Relaxed structures: KH

In KH, every K atom was replaced by Na or Rb. Each began in the structure of KH, and the atoms and the lattice relaxed within its symmetry.

RbH (Fm-3m), held on the lattice of KH, relaxed in PBEsol (Quantum ESPRESSO):
{"group": "Fm-3m", "cell": {"a": 5.576}, "sites": [["H", "4b", 0, 0, 0.5], ["Rb", "4a", 0, 0, 0]]}

RbH (Fm-3m), held on the lattice of KH, relaxed in PBE (VASP):
{"group": "Fm-3m", "cell": {"a": 5.699}, "sites": [["H", "4b", 0, 0, 0.5], ["Rb", "4a", 0, 0, 0]]}

RbH (Fm-3m), held on the lattice of KH, relaxed in r2SCAN (our DFT code):
{"group": "Fm-3m", "cell": {"a": 5.658}, "sites": [["H", "4b", 0, 0, 0.5], ["Rb", "4a", 0, 0, 0]]}
